Relaxed structures: NbWC2

One point defect at a time was put into NbWC2: Nb vacancy; W-on-Nb antisite; W vacancy. The perfect cell has 32 atoms. Its lattice was held, and the atoms relaxed.

NbWC2 (P-6m2), relaxed in r2SCAN (VASP):
{"group": "P-6m2", "cell": {"a": 3.116, "c": 10.475}, "sites": [["C", "1d", "1/3", "2/3", 0.5], ["C", "1e", "2/3", "1/3", 0], ["C", "2g", 0, 0, 0.2561], ["Nb", "2h", "1/3", "2/3", 0.1369], ["W", "2i", "2/3", "1/3", 0.3669]]}

NbWC2 (P-6m2), relaxed in PBEsol (GPAW):
{"group": "P-6m2", "cell": {"a": 3.087, "c": 10.449}, "sites": [["C", "1d", "1/3", "2/3", 0.5], ["C", "1e", "2/3", "1/3", 0], ["C", "2g", 0, 0, 0.2554], ["Nb", "2h", "1/3", "2/3", 0.1368], ["W", "2i", "2/3", "1/3", 0.3669]]}

A neutral Nb vacancy in NbWC2 (P-6m2), 32-atom cell, relaxed in r2SCAN (VASP):
{"group": "P3m1", "cell": {"a": 6.233, "c": 10.475}, "sites": [["C", "1a", 0, 0, 0.5007], ["C", "1b", "1/3", "2/3", 0.2538], ["C", "1b", "1/3", "2/3", 0.739], ["C", "1c", "2/3", "1/3", 0.9981], ["C", "3d", 0.1742, 0.3484, 0.0053], ["C", "3d", 0.3254, 0.1627, 0.7504], ["C", "3d", 0.3268, 0.1634, 0.2549], ["C", "3d", 0.5025, 0.005, 0.5009], ["Nb", "1a", 0, 0, 0.1218], ["Nb", "3d", 0.0054, 0.5027, 0.1354], ["Nb", "3d", 0.5015, 0.0029, 0.8604], ["W", "1c", "2/3", "1/3", 0.3629], ["W", "1c", "2/3", "1/3", 0.6266], ["W", "3d", 0.1565, 0.3131, 0.6369], ["W", "3d", 0.1715, 0.343, 0.3672]]}

A neutral Nb vacancy in NbWC2 (P-6m2), 32-atom cell, relaxed in PBEsol (GPAW):
{"group": "P3m1", "cell": {"a": 6.174, "c": 10.449}, "sites": [["C", "1a", 0, 0, 0.5005], ["C", "1b", "1/3", "2/3", 0.2545], ["C", "1b", "1/3", "2/3", 0.7404], ["C", "1c", "2/3", "1/3", 0.998], ["C", "3d", 0.1744, 0.3487, 0.0044], ["C", "3d", 0.3231, 0.1616, 0.751], ["C", "3d", 0.3278, 0.1639, 0.2537], ["C", "3d", 0.5022, 0.0044, 0.5009], ["Nb", "1a", 0, 0, 0.1237], ["Nb", "3d", 0.0046, 0.5023, 0.1355], ["Nb", "3d", 0.5011, 0.0022, 0.8609], ["W", "1c", "2/3", "1/3", 0.3637], ["W", "1c", "2/3", "1/3", 0.6281], ["W", "3d", 0.159, 0.3181, 0.6363], ["W", "3d", 0.1694, 0.3388, 0.3664]]}

A neutral W-on-Nb antisite in NbWC2 (P-6m2), 32-atom cell, relaxed in r2SCAN (VASP):
{"group": "P3m1", "cell": {"a": 6.233, "c": 10.475}, "sites": [["C", "1a", 0, 0, 0.4974], ["C", "1b", "1/3", "2/3", 0.2509], ["C", "1b", "1/3", "2/3", 0.7395], ["C", "1c", "2/3", "1/3", 0.0008], ["C", "3d", 0.1641, 0.3282, 0.9971], ["C", "3d", 0.332, 0.166, 0.7465], ["C", "3d", 0.333, 0.1665, 0.2574], ["C", "3d", 0.5001, 0.0002, 0.5013], ["Nb", "1a", 0, 0, 0.1391], ["Nb", "3d", 0.0003, 0.5001, 0.8622], ["Nb", "3d", 0.5002, 0.0004, 0.1356], ["W", "1a", 0, 0, 0.8674], ["W", "1c", "2/3", "1/3", 0.3661], ["W", "1c", "2/3", "1/3", 0.6311], ["W", "3d", 0.1605, 0.3209, 0.6344], ["W", "3d", 0.1722, 0.3444, 0.368]]}

A neutral W-on-Nb antisite in NbWC2 (P-6m2), 32-atom cell, relaxed in PBEsol (GPAW):
{"group": "P3m1", "cell": {"a": 6.174, "c": 10.449}, "sites": [["C", "1a", 0, 0, 0.4991], ["C", "1b", "1/3", "2/3", 0.2534], ["C", "1b", "1/3", "2/3", 0.7432], ["C", "1c", "2/3", "1/3", 0.0002], ["C", "3d", 0.1642, 0.3284, 0.9976], ["C", "3d", 0.3314, 0.1657, 0.7462], ["C", "3d", 0.3333, 0.1667, 0.2558], ["C", "3d", 0.5001, 0.0001, 0.5007], ["Nb", "1a", 0, 0, 0.1365], ["Nb", "3d", 0.0005, 0.5002, 0.863], ["Nb", "3d", 0.5003, 0.0006, 0.1361], ["W", "1a", 0, 0, 0.865], ["W", "1c", "2/3", "1/3", 0.3676], ["W", "1c", "2/3", "1/3", 0.6332], ["W", "3d", 0.1646, 0.3293, 0.6338], ["W", "3d", 0.1685, 0.337, 0.3673]]}

A neutral W vacancy in NbWC2 (P-6m2), 32-atom cell, relaxed in r2SCAN (VASP):
{"group": "P3m1", "cell": {"a": 6.233, "c": 10.475}, "sites": [["C", "1a", 0, 0, 0.9989], ["C", "1b", "1/3", "2/3", 0.4998], ["C", "1c", "2/3", "1/3", 0.2517], ["C", "1c", "2/3", "1/3", 0.741], ["C", "3d", 0.0004, 0.5002, 0.9999], ["C", "3d", 0.1651, 0.3302, 0.2594], ["C", "3d", 0.1662, 0.3324, 0.7394], ["C", "3d", 0.3409, 0.1705, 0.4963], ["Nb", "1b", "1/3", "2/3", 0.1415], ["Nb", "1b", "1/3", "2/3", 0.8709], ["Nb", "3d", 0.3257, 0.1628, 0.859], ["Nb", "3d", 0.3313, 0.1657, 0.138], ["W", "1a", 0, 0, 0.3803], ["W", "3d", 0.0089, 0.5044, 0.6348], ["W", "3d", 0.504, 0.0079, 0.3674]]}

A neutral W vacancy in NbWC2 (P-6m2), 32-atom cell, relaxed in PBEsol (GPAW):
{"group": "P3m1", "cell": {"a": 6.174, "c": 10.449}, "sites": [["C", "1a", 0, 0, 0.999], ["C", "1b", "1/3", "2/3", 0.5001], ["C", "1c", "2/3", "1/3", 0.2521], ["C", "1c", "2/3", "1/3", 0.7425], ["C", "3d", 0.0005, 0.5003, 0], ["C", "3d", 0.1646, 0.3293, 0.7391], ["C", "3d", 0.1652, 0.3304, 0.2586], ["C", "3d", 0.3408, 0.1704, 0.4974], ["Nb", "1b", "1/3", "2/3", 0.1406], ["Nb", "1b", "1/3", "2/3", 0.8688], ["Nb", "3d", 0.327, 0.1635, 0.8597], ["Nb", "3d", 0.3312, 0.1656, 0.1382], ["W", "1a", 0, 0, 0.3786], ["W", "3d", 0.0064, 0.5032, 0.6348], ["W", "3d", 0.5028, 0.0057, 0.3674]]}
